Relaxed structures: ScAs

One point defect at a time was put into ScAs: Sc vacancy; Sc-on-As antisite; As interstitial. The perfect cell has 32 atoms. Its lattice was held, and the atoms relaxed.

A neutral Sc-on-As antisite in ScAs (Fm-3m), 32-atom cell, relaxed in PBEsol:
{"group": "I4mm", "cell": {"a": 10.821, "c": 10.821}, "sites": [["As", "2a", 0, 0, 0.4524], ["As", "4b", 0, 0.5, 0.0105], ["As", "8c", 0.2482, 0.2482, 0.0067], ["As", "8d", 0, 0.2371, 0.761], ["As", "8d", 0, 0.2507, 0.2562], ["Sc", "2a", 0, 0, 0.2157], ["Sc", "2a", 0, 0, 0.6746], ["Sc", "2a", 0, 0, 0.8984], ["Sc", "4b", 0, 0.5, 0.2611], ["Sc", "8c", 0.2489, 0.2489, 0.7567], ["Sc", "8d", 0, 0.2516, 0.5023], ["Sc", "8d", 0, 0.2639, 0.0147]]}

A neutral As interstitial in ScAs (Fm-3m), 32-atom cell, relaxed in PBEsol:
{"group": "I-43m", "cell": {"a": 10.821}, "sites": [["As", "2a", 0, 0, 0], ["As", "8c", 0.1323, 0.1323, 0.1323], ["As", "24g", 0.1207, 0.3726, 0.3726], ["Sc", "8c", 0.1402, 0.1402, 0.8598], ["Sc", "24g", 0.122, 0.122, 0.3775]]}
